Crystal record: BaSc2AgZn (I4mm)

BaSc2AgZn was derived from BaMg2AgZn (I4mm) by replacing Mg by Sc.

Method
We optimised the atoms and lattice with plane-wave r2SCAN, keeping the symmetry. For comparison we relaxed it with the hybrid HSE06 and PBEsol.

Computing times, on virtual CPUs of a shared AMD EPYC server
Method | k-points | One run
r2SCAN | 8×8×8 | 66 s on 1 CPU
PBEsol | 8×8×8 | 40 s on 1 CPU
r2SCAN+D3(BJ)+SOC | 8×8×8 | 2.5 min on 1 CPU
HSE06 | 7×7×7 | 68 s on 6 CPUs
One run is the wall time to compute the 5-atom cell from scratch, at fixed geometry with those k-points, plus any analysis of its bands, orbitals and charges, which differs between methods.

HSE06 tends to make a metal's bands too wide and its moments too large, so a GGA is often nearer to measurement. The density of states is a broadened average over interpolated bands, and can be 20% or more from the value at the Fermi level itself.

Properties
Property | Method and value
Formation energy (eV/atom) | r2SCAN gives −0.049, HSE06 gives −0.002, PBEsol gives −0.048
Volume per atom (Å³) | r2SCAN gives 26.96, HSE06 gives 27.80, PBEsol gives 25.70
Bulk modulus (GPa) | HSE06 gives 38, PBEsol gives 46
Density of states at E_F (states/eV per atom) | r2SCAN gives 1.11, HSE06 gives 0.99, PBEsol gives 1.17
Shear modulus (GPa) | HSE06 gives 15, PBEsol gives 18
Debye temperature from elasticity (K) | HSE06 gives 193, PBEsol gives 211

It has no band gap in r2SCAN. It has none in HSE06 either. The machine-learned potential SevenNet-l3i5 has no result, as it relaxes the crystal to another structure.

Stability
At 0 K, r2SCAN finds no imaginary vibration at the zone centre.

Structure
The crystal is tetragonal (I4mm). Its primitive cell in JSON:
{"lattice_angstrom": [[-4.8089, 0.0, 0.0], [0.0, 4.8089, 0.0], [2.4045, -2.4045, -5.8297]], "species": ["Sc", "Sc", "Zn", "Ag", "Ba"], "fractional": [[0.7558, 0.2558, 0.5116], [0.2558, 0.7558, 0.5116], [0.3847, 0.3847, 0.7694], [0.615, 0.615, 0.2299], [0.9989, 0.9989, 0.9979]]}